Crystal record: Ca3Cd8 (Im-3m)

Ca3Cd8 was built from Ca3Au8 (Im-3m; itself made from Ca3Ag8 by substitution) by replacing Au by Cd.

The geometry is from r2SCAN (VASP, 500 eV cutoff) under symmetry constraints. Single-point runs followed with LDA (Quantum ESPRESSO). Values from PBEsol (VASP) and the machine-learned potential MACE-MPA-0 follow a separate relaxation.

Computing times, on virtual CPUs of a shared AMD EPYC server
Method | k-points | One run
r2SCAN (VASP) | 4×4×4 | not given
r2SCAN (GPAW) | 4×4×4 | 10 min on 8 CPUs
PBEsol (VASP) | 4×4×4 | not given
LDA (Quantum ESPRESSO) | 4×4×4 | not given
MACE-MPA-0 | n/a | under 1 s on 1 CPU
One run is the wall time to compute the 22-atom cell from scratch, at fixed geometry with those k-points, plus any analysis of its bands, orbitals and charges, which differs between methods.

The density of states is a broadened average over interpolated bands, and can be 20% or more from the value at the Fermi level itself.

data_Ca3Cd8
_symmetry_space_group_name_H-M 'Im-3m'
_symmetry_Int_Tables_number 229
_cell_length_a 10.383
_cell_length_b 10.383
_cell_length_c 10.383
_cell_angle_alpha 90
_cell_angle_beta 90
_cell_angle_gamma 90
loop_
_atom_site_label
_atom_site_fract_x
_atom_site_fract_y
_atom_site_fract_z
Ca1 0 0 0.2695
Cd1 0 0.3398 0.3398
Cd2 0.25 0.25 0.25

Property | r2SCAN | PBEsol | MACE-MPA-0 | LDA
Formation energy (eV/atom) | −0.262 | −0.251 | −0.239 | n/a
Volume per atom (Å³) | 25.44 | 24.53 | 26.34 | n/a
Bulk modulus (GPa) | n/a | n/a | 38 | n/a
Density of states within 0.4 eV of E_F (states/eV per atom) | 0.42 | 0.46 | n/a | 0.48

It has no band gap in r2SCAN, and the states at the Fermi level are mainly Cd p and Ca d. With 6×6×6 k-points in place of 4×4×4, r2SCAN gives a density of states within 0.4 eV of E_F of 0.47 states/eV per atom.

At 0 K, MACE-MPA-0 finds a vibration that is very soft or unstable.